Computed properties of Ta8Si3Ge (P422)

Ta8Si3Ge was built from Ta2Si (I4/mcm) by replacing 25% of the Si by Co in an ordered pattern, then replacing Co by Ge.

The geometry is from r2SCAN (our DFT code, 500 eV cutoff) under symmetry constraints. Values from the hybrid HSE06 (our DFT code) and PBEsol (our DFT code) follow a separate relaxation.

Computing times, on virtual CPUs of a shared AMD EPYC server
Method | k-points | One run
r2SCAN (our DFT code) | 6×5×5 | 69 s on 1 CPU
PBEsol (our DFT code) | 6×5×5 | 43 s on 1 CPU
OFR2 (VASP) | 6×5×5 | not given
r2SCAN (our DFT code, second run) | 6×5×5 | 50 s on 1 CPU
HSE06 (our DFT code) | 6×5×5 | 72 s on 6 CPUs
One run is the wall time to compute the 12-atom cell from scratch, at fixed geometry with those k-points, plus any analysis of its bands, orbitals and charges, which differs between methods.

HSE06 tends to make a metal's bands too wide and its moments too large, so a GGA is often nearer to measurement. The density of states is a broadened average over interpolated bands, and can be 20% or more from the value at the Fermi level itself.

Formation energy (eV/atom): r2SCAN gives −0.536, HSE06 gives −0.605, PBEsol gives −0.535
Volume per atom (Å³): r2SCAN gives 16.20, HSE06 gives 16.18, PBEsol gives 15.99
Bulk modulus (GPa): HSE06 gives 230, PBEsol gives 224
Density of states within 0.4 eV of E_F (states/eV per atom): r2SCAN gives 0.55, HSE06 gives 0.43, PBEsol gives 0.60
Shear modulus (GPa): HSE06 gives 116, PBEsol gives 111
Debye temperature from elasticity (K): HSE06 gives 381, PBEsol gives 373

It has no band gap in r2SCAN, and the states at the Fermi level are mainly Ta d. It has none in HSE06 either.

At 0 K, r2SCAN finds no imaginary vibration at the zone centre.

data_Ta8Si3Ge
_symmetry_space_group_name_H-M 'P422'
_symmetry_Int_Tables_number 89
_cell_length_a 6.174
_cell_length_b 6.174
_cell_length_c 5.098
_cell_angle_alpha 90
_cell_angle_beta 90
_cell_angle_gamma 90
loop_
_atom_site_label
_atom_site_fract_x
_atom_site_fract_y
_atom_site_fract_z
Ge1 0 0 0
Si1 0.5 0.5 0.5
Si2 0 0 0.5
Si3 0.5 0.5 0
Ta1 0.1663 0.3397 0.2528